Relaxed structures: CoNiB2

Films of CoNiB2 with (010) faces were cut to different thicknesses. Each has the bulk's composition, and bare surfaces. Indices refer to the conventional cell of the ordered crystal (Pmc21). The in-plane lattice was held at the bulk's, and all atoms relaxed.

CoNiB2 (Pmc21), relaxed in PBE (VASP):
{"group": "Pmc2_1", "cell": {"a": 2.985, "b": 3.913, "c": 5.434}, "sites": [["B", "2a", 0, 0.3754, 0.0321], ["B", "2b", 0.5, 0.1344, 0.969], ["Co", "2b", 0.5, 0.3686, 0.3211], ["Ni", "2a", 0, 0.1276, 0.6778]]}

The (010) surface of CoNiB2 (Pmc21), 3.9 Å film, relaxed in PBE (VASP):
8
Lattice="5.434 0 0 0 2.9846 0 0 0 15.9144" pbc="T T F"
Ni 1.671 0 6.711
B 0.341 1.492 6.713
B 5.075 0 7.102
Co 3.781 1.492 7.285
Co 1.064 1.492 8.629
B 2.358 0 8.812
Ni 4.388 0 9.204
B 3.058 1.492 9.201

The (010) surface of CoNiB2 (Pmc21), 7.8 Å film, relaxed in PBE (VASP):
16
Lattice="5.434 0 0 0 2.9846 0 0 0 19.8276" pbc="T T F"
Ni 1.571 0 6.627
B 0.197 1.492 6.674
B 5.011 0 7.074
Co 3.678 1.492 7.434
B 2.546 0 8.448
Co 1.147 1.492 8.579
Ni 4.567 0 9.325
B 3.018 1.492 9.399
B 0.301 1.492 10.428
Ni 1.85 0 10.502
Co 3.864 1.492 11.249
B 5.263 0 11.379
Co 0.961 1.492 12.394
B 2.294 0 12.753
Ni 4.288 0 13.201
B 2.914 1.492 13.153

The (010) surface of CoNiB2 (Pmc21), 11.7 Å film, relaxed in PBE (VASP):
24
Lattice="5.434 0 0 0 2.9846 0 0 0 23.7408" pbc="T T F"
Ni 1.587 0 6.603
B 0.2 1.492 6.645
B 5.015 0 7.035
Co 3.709 1.492 7.466
B 2.51 0 8.416
Co 1.061 1.492 8.563
Ni 4.491 0 9.4
B 2.948 1.492 9.376
B 0.214 1.492 10.42
Ni 1.823 0 10.453
B 5.308 0 11.363
Co 3.738 1.492 11.358
B 2.591 0 12.377
Co 1.021 1.492 12.383
Ni 4.54 0 13.287
B 2.931 1.492 13.32
Ni 1.774 0 14.341
B 0.231 1.492 14.365
Co 3.778 1.492 15.178
B 5.227 0 15.325
Co 0.992 1.492 16.275
B 2.298 0 16.706
Ni 4.304 0 17.137
B 2.917 1.492 17.096
